Relaxed structures: Hf3Rh2PdAl3

One point defect at a time was put into Hf3Rh2PdAl3: Rh-on-Al antisite; Hf-on-Al antisite; Al-on-Rh antisite. The perfect cell has 27 atoms. Its lattice was held, and the atoms relaxed.

Hf3Rh2PdAl3 (P31m), relaxed in r2SCAN:
{"group": "P31m", "cell": {"a": 7.134, "c": 3.466}, "sites": [["Al", "3c", 0, 0.2603, 0.4999], ["Hf", "3c", 0, 0.5916, 0], ["Pd", "1a", 0, 0, 0.9998], ["Rh", "2b", "1/3", "2/3", 0.5002]]}

Hf3Rh2PdAl3 (P31m), relaxed in PBEsol:
{"group": "P31m", "cell": {"a": 7.106, "c": 3.443}, "sites": [["Al", "3c", 0, 0.2616, 0.5], ["Hf", "3c", 0, 0.5929, 0], ["Pd", "1a", 0, 0, 0.9999], ["Rh", "2b", "1/3", "2/3", 0.5001]]}

A neutral Rh-on-Al antisite in Hf3Rh2PdAl3 (P31m), 27-atom cell, relaxed in r2SCAN:
27
Lattice="3.5671 6.1784 -3.4661 3.5671 -6.1784 -3.4661 -7.1342 0 -3.4661" pbc="T T T"
Pd 0.168 0 -10.269
Al 0.882 -1.639 -8.494
Al 0.882 1.639 -8.494
Hf 2.99 0 -6.954
Hf -1.574 -2.562 -6.906
Hf -1.574 2.562 -6.906
Pd -0.089 0 -6.819
Rh 3.603 -2.079 -5.293
Al 0.981 -1.707 -5.309
Al 0.981 1.707 -5.309
Rh 3.603 2.079 -5.293
Al -1.948 0 -5.17
Al 5.326 0 -5.217
Rh -0.117 -4.05 -5.144
Rh -3.606 -2.043 -5.147
Rh -3.606 2.043 -5.147
Rh -0.117 4.05 -5.144
Pd 0.162 0 -3.707
Hf 2.137 -3.753 -3.535
Hf 2.962 0 -3.542
Hf 2.137 3.753 -3.535
Hf -1.452 -2.344 -3.427
Hf -4.169 0 -3.351
Hf -1.452 2.344 -3.427
Al 0.903 -1.518 -1.798
Rh -1.783 0 -1.771
Al 0.903 1.518 -1.798

A neutral Rh-on-Al antisite in Hf3Rh2PdAl3 (P31m), 27-atom cell, relaxed in PBEsol:
27
Lattice="3.5531 6.1542 -3.4431 3.5531 -6.1542 -3.4431 -7.1063 0 -3.4431" pbc="T T T"
Pd 0.158 0 -10.209
Al 0.887 -1.641 -8.451
Al 0.887 1.641 -8.451
Hf -1.556 -2.543 -6.864
Hf 2.969 0 -6.907
Hf -1.556 2.543 -6.864
Pd -0.077 0 -6.784
Rh 3.586 -2.072 -5.254
Al 0.977 -1.701 -5.262
Al 0.977 1.701 -5.262
Rh 3.586 2.072 -5.254
Al 5.293 0 -5.181
Rh -0.112 -4.036 -5.109
Rh -3.589 -2.034 -5.119
Al -1.94 0 -5.146
Rh -3.589 2.034 -5.119
Rh -0.112 4.036 -5.109
Pd 0.149 0 -3.664
Hf 2.131 -3.747 -3.513
Hf 2.938 0 -3.518
Hf 2.131 3.747 -3.513
Hf -1.451 -2.327 -3.398
Hf -1.451 2.327 -3.398
Hf -4.157 0 -3.335
Al 0.91 -1.529 -1.783
Rh -1.796 0 -1.751
Al 0.91 1.529 -1.783

A neutral Hf-on-Al antisite in Hf3Rh2PdAl3 (P31m), 27-atom cell, relaxed in r2SCAN:
27
Lattice="3.5671 6.1784 -3.4661 3.5671 -6.1784 -3.4661 -7.1342 0 -3.4661" pbc="T T T"
Pd 0.104 0 -10.123
Pd -0.193 0 -7.083
Hf -1.609 -2.427 -6.958
Hf 2.698 0 -6.981
Hf -1.609 2.427 -6.958
Rh 3.592 -2.059 -5.421
Al 0.9 -1.618 -5.37
Al 5.133 0 -5.399
Al 0.9 1.618 -5.37
Rh 3.592 2.059 -5.421
Rh 0.041 -4.111 -5.206
Rh 0.041 4.111 -5.206
Al -2.623 -4.434 -5.099
Al -1.859 0 -5.103
Al -2.623 4.434 -5.099
Rh -3.591 -2.029 -5.001
Rh -3.591 2.029 -5.001
Hf -1.338 -2.469 -3.51
Pd 0.159 0 -3.536
Hf -1.338 2.469 -3.51
Hf 2.24 -3.428 -3.442
Hf -4.287 0 -3.402
Hf 2.979 0 -3.446
Hf 2.24 3.428 -3.442
Al 0.911 -1.541 -1.645
Hf -1.78 0 -1.601
Al 0.911 1.541 -1.645

A neutral Hf-on-Al antisite in Hf3Rh2PdAl3 (P31m), 27-atom cell, relaxed in PBEsol:
27
Lattice="3.5531 6.1542 -3.4431 3.5531 -6.1542 -3.4431 -7.1063 0 -3.4431" pbc="T T T"
Pd 0.102 0 -10.07
Pd -0.183 0 -7.013
Hf -1.604 -2.416 -6.907
Hf 2.692 0 -6.928
Hf -1.604 2.416 -6.907
Rh 3.579 -2.051 -5.383
Al 5.119 0 -5.352
Rh 3.579 2.051 -5.383
Al 0.911 -1.631 -5.328
Al 0.911 1.631 -5.328
Rh 0.032 -4.096 -5.171
Rh 0.032 4.096 -5.171
Al -2.613 -4.418 -5.059
Al -1.874 0 -5.072
Al -2.613 4.418 -5.059
Rh -3.579 -2.022 -4.968
Rh -3.579 2.022 -4.968
Hf -1.331 -2.45 -3.486
Pd 0.152 0 -3.529
Hf -1.331 2.45 -3.486
Hf 2.242 -3.436 -3.42
Hf -4.281 0 -3.378
Hf 2.958 0 -3.434
Hf 2.242 3.436 -3.42
Al 0.91 -1.544 -1.649
Hf -1.781 0 -1.599
Al 0.91 1.544 -1.649

A neutral Al-on-Rh antisite in Hf3Rh2PdAl3 (P31m), 27-atom cell, relaxed in r2SCAN:
{"group": "R3", "cell": {"a": 12.357, "c": 10.398}, "sites": [["Al", "3a", 0, 0, 0.1688], ["Al", "9b", 0.1723, 0.7531, 0.1676], ["Al", "9b", 0.173, 0.7515, 0.8331], ["Al", "9b", 0.1739, 0.7523, 0.4991], ["Hf", "9b", 0.0626, 0.1977, 0.6653], ["Hf", "9b", 0.0631, 0.204, 0.342], ["Hf", "9b", 0.0632, 0.2022, 0.9928], ["Pd", "9b", 0.0001, 0.6674, 0], ["Rh", "3a", 0, 0, 0.5026], ["Rh", "3a", 0, 0, 0.8291], ["Rh", "9b", 0.0031, 0.3361, 0.8334]]}

A neutral Al-on-Rh antisite in Hf3Rh2PdAl3 (P31m), 27-atom cell, relaxed in PBEsol:
{"group": "R3", "cell": {"a": 12.308, "c": 10.329}, "sites": [["Al", "3a", 0, 0, 0.8363], ["Al", "9b", 0.1734, 0.7534, 0.8333], ["Al", "9b", 0.1736, 0.7523, 0.4998], ["Al", "9b", 0.1749, 0.7526, 0.1665], ["Hf", "9b", 0.063, 0.1973, 0.3319], ["Hf", "9b", 0.064, 0.2028, 0.6599], ["Hf", "9b", 0.0644, 0.2053, 0.0082], ["Pd", "9b", 0.0006, 0.6672, 0.3333], ["Rh", "3a", 0, 0, 0.1678], ["Rh", "3a", 0, 0, 0.4969], ["Rh", "9b", 0.0027, 0.3358, 0.5001]]}
